Relaxed structures: PdTeO3

Biaxial strain was applied to PdTeO3 in the (001) plane. Positive strain is tensile. Indices refer to the conventional cell of the ordered crystal (P21/m). The atoms and the rest of the lattice relaxed, so that the only stress is the imposed one.

PdTeO3 (P21/m), relaxed in rev-vdW-DF2 (VASP):
{"group": "P2_1/m", "cell": {"a": 3.852, "b": 6.362, "c": 6.262, "beta": 100.77}, "sites": [["O", "2e", 0.2945, 0.75, 0.9425], ["O", "4f", 0.2902, 0.0276, 0.3043], ["Pd", "2a", 0, 0, 0], ["Te", "2e", 0.3639, 0.75, 0.6333]]}

PdTeO3 (P21/m), -1% biaxial strain in the (001) plane, relaxed in r2SCAN+rVV10 (VASP):
{"group": "P2_1/m", "cell": {"a": 3.845, "b": 6.175, "c": 6.447, "beta": 103.34}, "sites": [["O", "2e", 0.2941, 0.75, 0.9345], ["O", "4f", 0.3143, 0.0217, 0.2976], ["Pd", "2a", 0, 0, 0], ["Te", "2e", 0.3494, 0.75, 0.6395]]}

PdTeO3 (P21/m), -1% biaxial strain in the (001) plane, relaxed in rev-vdW-DF2 (VASP):
{"group": "P2_1/m", "cell": {"a": 3.813, "b": 6.298, "c": 6.332, "beta": 101.26}, "sites": [["O", "2e", 0.2992, 0.75, 0.9408], ["O", "4f", 0.2908, 0.0252, 0.304], ["Pd", "2a", 0, 0, 0], ["Te", "2e", 0.3586, 0.75, 0.6333]]}

PdTeO3 (P21/m), +1% biaxial strain in the (001) plane, relaxed in r2SCAN+rVV10 (VASP):
{"group": "P2_1/m", "cell": {"a": 3.921, "b": 6.299, "c": 6.316, "beta": 102.27}, "sites": [["O", "2e", 0.2858, 0.75, 0.9376], ["O", "4f", 0.3118, 0.0266, 0.2973], ["Pd", "2a", 0, 0, 0], ["Te", "2e", 0.3603, 0.75, 0.6403]]}

PdTeO3 (P21/m), +1% biaxial strain in the (001) plane, relaxed in rev-vdW-DF2 (VASP):
{"group": "P2_1/m", "cell": {"a": 3.89, "b": 6.426, "c": 6.189, "beta": 100.24}, "sites": [["O", "2e", 0.2898, 0.75, 0.9442], ["O", "4f", 0.2895, 0.03, 0.3046], ["Pd", "2a", 0, 0, 0], ["Te", "2e", 0.3692, 0.75, 0.6332]]}

PdTeO3 (P21/m), +2% biaxial strain in the (001) plane, relaxed in r2SCAN+rVV10 (VASP):
{"group": "P2_1/m", "cell": {"a": 3.958, "b": 6.362, "c": 6.245, "beta": 101.72}, "sites": [["O", "2e", 0.2815, 0.75, 0.9392], ["O", "4f", 0.3108, 0.029, 0.2971], ["Pd", "2a", 0, 0, 0], ["Te", "2e", 0.3655, 0.75, 0.6404]]}

PdTeO3 (P21/m), +2% biaxial strain in the (001) plane, relaxed in rev-vdW-DF2 (VASP):
{"group": "P2_1/m", "cell": {"a": 3.929, "b": 6.489, "c": 6.112, "beta": 99.69}, "sites": [["O", "2e", 0.2849, 0.75, 0.9458], ["O", "4f", 0.289, 0.0323, 0.3049], ["Pd", "2a", 0, 0, 0], ["Te", "2e", 0.3743, 0.75, 0.6329]]}

PdTeO3 (P21/m), +2% biaxial strain in the (001) plane, other dimensions held, relaxed in r2SCAN+rVV10 (VASP):
{"group": "P2_1/m", "cell": {"a": 3.96, "b": 6.362, "c": 6.388, "beta": 103.05}, "sites": [["O", "2e", 0.2779, 0.75, 0.9368], ["O", "4f", 0.3196, 0.0274, 0.2932], ["Pd", "2a", 0, 0, 0], ["Te", "2e", 0.359, 0.75, 0.6452]]}

PdTeO3 (P21/m), +2% biaxial strain in the (001) plane, other dimensions held, relaxed in rev-vdW-DF2 (VASP):
{"group": "P2_1/m", "cell": {"a": 3.929, "b": 6.489, "c": 6.266, "beta": 100.98}, "sites": [["O", "2e", 0.2823, 0.75, 0.9433], ["O", "4f", 0.2971, 0.0305, 0.3002], ["Pd", "2a", 0, 0, 0], ["Te", "2e", 0.3693, 0.75, 0.6388]]}
